Relaxed structures: Zr2O

In Zr2O, every Zr atom was replaced by Ti, Sn or Hf. Each began in the structure of Zr2O, and the atoms and the lattice relaxed within its symmetry.

Zr2O (P42/mnm), relaxed in r2SCAN (our DFT code):
{"group": "P4_2/mnm", "cell": {"a": 5.404, "c": 3.293}, "sites": [["O", "2a", 0, 0, 0], ["Zr", "4f", 0.2109, 0.7891, 0.5]]}

Zr2O (P42/mnm), relaxed in PBEsol (our DFT code):
{"group": "P4_2/mnm", "cell": {"a": 5.363, "c": 3.253}, "sites": [["O", "2a", 0, 0, 0], ["Zr", "4f", 0.2111, 0.7889, 0.5]]}

Zr2O (P42/mnm), relaxed in LDA (Quantum ESPRESSO):
{"group": "P4_2/mnm", "cell": {"a": 5.326, "c": 3.225}, "sites": [["O", "2a", 0, 0, 0], ["Zr", "4f", 0.2111, 0.7889, 0.5]]}

Zr2O (P42/mnm), relaxed in r2SCAN+SOC (our DFT code):
{"group": "P4_2/mnm", "cell": {"a": 5.404, "c": 3.293}, "sites": [["O", "2a", 0, 0, 0], ["Zr", "4f", 0.211, 0.789, 0.5]]}

Zr2O (P42/mnm), relaxed in rMS-RPBEl (VASP):
{"group": "P4_2/mnm", "cell": {"a": 5.42, "c": 3.296}, "sites": [["O", "2a", 0, 0, 0], ["Zr", "4f", 0.2118, 0.7882, 0.5]]}

Zr2O (P42/mnm), relaxed in HSE06 (our DFT code):
{"group": "P4_2/mnm", "cell": {"a": 5.381, "c": 3.281}, "sites": [["O", "2a", 0, 0, 0], ["Zr", "4f", 0.2104, 0.7896, 0.5]]}

Zr2O (P42/mnm), relaxed in HISS (our DFT code):
{"group": "P4_2/mnm", "cell": {"a": 5.373, "c": 3.286}, "sites": [["O", "2a", 0, 0, 0], ["Zr", "4f", 0.2096, 0.7904, 0.5]]}

Ti2O (P42/mnm), unstable to distortion according to a learned potential, relaxed in r2SCAN (our DFT code):
{"group": "P4_2/mnm", "cell": {"a": 4.955, "c": 2.987}, "sites": [["O", "2a", 0, 0, 0], ["Ti", "4f", 0.2112, 0.7888, 0.5]]}

Ti2O (P42/mnm), unstable to distortion according to a learned potential, relaxed in PBEsol (our DFT code):
{"group": "P4_2/mnm", "cell": {"a": 4.919, "c": 2.966}, "sites": [["O", "2a", 0, 0, 0], ["Ti", "4f", 0.2103, 0.7897, 0.5]]}

Ti2O (P42/mnm), unstable to distortion according to a learned potential, relaxed in r2SCAN+SOC (our DFT code):
{"group": "P4_2/mnm", "cell": {"a": 4.955, "c": 2.988}, "sites": [["O", "2a", 0, 0, 0], ["Ti", "4f", 0.2112, 0.7888, 0.5]]}

Ti2O (P42/mnm), unstable to distortion according to a learned potential, relaxed in rMS-RPBEl (VASP):
{"group": "P4_2/mnm", "cell": {"a": 4.993, "c": 3.007}, "sites": [["O", "2a", 0, 0, 0], ["Ti", "4f", 0.2106, 0.7894, 0.5]]}

Ti2O (P42/mnm), unstable to distortion according to a learned potential, relaxed in HSE06 (our DFT code):
{"group": "P4_2/mnm", "cell": {"a": 4.929, "c": 2.973}, "sites": [["O", "2a", 0, 0, 0], ["Ti", "4f", 0.2108, 0.7892, 0.5]]}

Ti2O (P42/mnm), unstable to distortion according to a learned potential, relaxed in HISS (our DFT code):
{"group": "P4_2/mnm", "cell": {"a": 4.911, "c": 2.967}, "sites": [["O", "2a", 0, 0, 0], ["Ti", "4f", 0.2103, 0.7897, 0.5]]}

Sn2O (P42/mnm), unstable to distortion according to a learned potential, relaxed in r2SCAN (our DFT code):
{"group": "P4_2/mnm", "cell": {"a": 6.524, "c": 3.052}, "sites": [["O", "2a", 0, 0, 0], ["Sn", "4f", 0.1897, 0.8103, 0.5]]}

Sn2O (P42/mnm), unstable to distortion according to a learned potential, relaxed in PBEsol (our DFT code):
{"group": "P4_2/mnm", "cell": {"a": 6.272, "c": 3.123}, "sites": [["O", "2a", 0, 0, 0], ["Sn", "4f", 0.2009, 0.7991, 0.5]]}

Sn2O (P42/mnm), unstable to distortion according to a learned potential, relaxed in r2SCAN+SOC (our DFT code):
{"group": "P4_2/mnm", "cell": {"a": 6.532, "c": 3.048}, "sites": [["O", "2a", 0, 0, 0], ["Sn", "4f", 0.1893, 0.8107, 0.5]]}

Sn2O (P42/mnm), unstable to distortion according to a learned potential, relaxed in rMS-RPBEl (VASP):
{"group": "P4_2/mnm", "cell": {"a": 6.363, "c": 3.117}, "sites": [["O", "2a", 0, 0, 0], ["Sn", "4f", 0.2002, 0.7998, 0.5]]}

Sn2O (P42/mnm), unstable to distortion according to a learned potential, relaxed in HSE06 (our DFT code):
{"group": "P4_2/mnm", "cell": {"a": 6.46, "c": 3.071}, "sites": [["O", "2a", 0, 0, 0], ["Sn", "4f", 0.1908, 0.8092, 0.5]]}

Sn2O (P42/mnm), unstable to distortion according to a learned potential, relaxed in HISS (our DFT code):
{"group": "P4_2/mnm", "cell": {"a": 6.506, "c": 3.028}, "sites": [["O", "2a", 0, 0, 0], ["Sn", "4f", 0.1877, 0.8123, 0.5]]}

Hf2O (P42/mnm), unstable to distortion according to a learned potential, relaxed in PBEsol (our DFT code):
{"group": "P4_2/mnm", "cell": {"a": 5.299, "c": 3.232}, "sites": [["Hf", "4f", 0.2113, 0.7887, 0.5], ["O", "2a", 0, 0, 0]]}

Hf2O (P42/mnm), unstable to distortion according to a learned potential, relaxed in LDA (Quantum ESPRESSO):
{"group": "P4_2/mnm", "cell": {"a": 5.248, "c": 3.195}, "sites": [["Hf", "4f", 0.211, 0.789, 0.5], ["O", "2a", 0, 0, 0]]}

Hf2O (P42/mnm), unstable to distortion according to a learned potential, relaxed in r2SCAN+SOC (our DFT code):
{"group": "P4_2/mnm", "cell": {"a": 5.324, "c": 3.256}, "sites": [["Hf", "4f", 0.2116, 0.7884, 0.5], ["O", "2a", 0, 0, 0]]}

Hf2O (P42/mnm), unstable to distortion according to a learned potential, relaxed in rMS-RPBEl (VASP):
{"group": "P4_2/mnm", "cell": {"a": 5.324, "c": 3.253}, "sites": [["Hf", "4f", 0.2117, 0.7883, 0.5], ["O", "2a", 0, 0, 0]]}

Hf2O (P42/mnm), unstable to distortion according to a learned potential, relaxed in HSE06 (our DFT code):
{"group": "P4_2/mnm", "cell": {"a": 5.33, "c": 3.267}, "sites": [["Hf", "4f", 0.2109, 0.7891, 0.5], ["O", "2a", 0, 0, 0]]}

Hf2O (P42/mnm), unstable to distortion according to a learned potential, relaxed in HISS (our DFT code):
{"group": "P4_2/mnm", "cell": {"a": 5.318, "c": 3.265}, "sites": [["Hf", "4f", 0.2103, 0.7897, 0.5], ["O", "2a", 0, 0, 0]]}

Ti2O (P42/mnm), held on the lattice of Zr2O, relaxed in PBEsol (our DFT code):
{"group": "P4_2/mnm", "cell": {"a": 5.363, "c": 3.253}, "sites": [["O", "2a", 0, 0, 0], ["Ti", "4f", 0.2164, 0.7836, 0.5]]}

Ti2O (P42/mnm), held on the lattice of Zr2O, relaxed in r2SCAN+SOC (our DFT code):
{"group": "P4_2/mnm", "cell": {"a": 5.403, "c": 3.293}, "sites": [["O", "2a", 0, 0, 0], ["Ti", "4f", 0.2233, 0.7767, 0.5]]}

Ti2O (P42/mnm), held on the lattice of Zr2O, relaxed in rMS-RPBEl (VASP):
{"group": "P4_2/mnm", "cell": {"a": 5.42, "c": 3.296}, "sites": [["O", "2a", 0, 0, 0], ["Ti", "4f", 0.2237, 0.7763, 0.5]]}

Ti2O (P42/mnm), held on the lattice of Zr2O, relaxed in HSE06 (our DFT code):
{"group": "P4_2/mnm", "cell": {"a": 5.381, "c": 3.28}, "sites": [["O", "2a", 0, 0, 0], ["Ti", "4f", 0.2305, 0.7695, 0.5]]}

Ti2O (P42/mnm), held on the lattice of Zr2O, relaxed in HISS (our DFT code):
{"group": "P4_2/mnm", "cell": {"a": 5.372, "c": 3.287}, "sites": [["O", "2a", 0, 0, 0], ["Ti", "4f", 0.2331, 0.7669, 0.5]]}
